Computed properties of ZrRuCoGa (P-42m)

ZrRuCoGa was built from ZrFeCoGa (F-43m) by replacing Fe by Ru, then rearranging the Ru and Co atoms into a pattern of space group P-42m.

VASP relaxed the cell in PBEsol, with PBE PAW potentials (Co, Ga_d, Zr_sv, Ru_pv), a 450 eV cutoff, Gaussian smearing of 0.1 eV. A copy was also relaxed with the machine-learned potential MACE-MPA-0.

Computing times, on virtual CPUs of a shared Intel Xeon server
Method | k-points | One run
PBEsol (VASP) | 5×5×5 | not given
r2SCAN (GPAW) | 5×5×5 | 73 min on 8 CPUs
MACE-MPA-0 | n/a | under 1 s on 1 CPU
One run is the wall time to compute the 16-atom cell from scratch, at fixed geometry with those k-points, plus any analysis of its bands, orbitals and charges, which differs between methods.

The density of states is a broadened average over interpolated bands, and can be 20% or more from the value at the Fermi level itself. The spins were started parallel, and another order may lie lower.

Tetragonal, P-42m (No. 111), with a = 6.127 Å, c = 6.072 Å
Ru 1a (0, 0, 0), 2f (0, 1/2, 1/2), 1b (1/2, 1/2, 1/2)
Co 1d (1/2, 1/2, 0), 2e (0, 1/2, 0), 1c (0, 0, 1/2)
Ga 4n (0.250, 0.250, 0.249)
Zr 4n (0.252, 0.748, 0.244)

At 0 K, MACE-MPA-0 finds no imaginary vibration at the zone centre. In PBEsol another ordering, of space group P4/nmm, lies 13 meV/atom lower.

Property | PBEsol | MACE-MPA-0
Formation energy (eV/atom) | −0.528 | −0.480
Spin moment per atom (μB) | 0.02 | n/a
Volume per atom (Å³) | 14.25 | 14.83
Bulk modulus (GPa) | n/a | 184
Density of states within 0.4 eV of E_F (states/eV per atom) | 0.38 | n/a

It has no band gap in PBEsol, and the states at the Fermi level are mainly Co d and Ru d. OFR2 in the program VASP has no result, as it failed a test of convergence.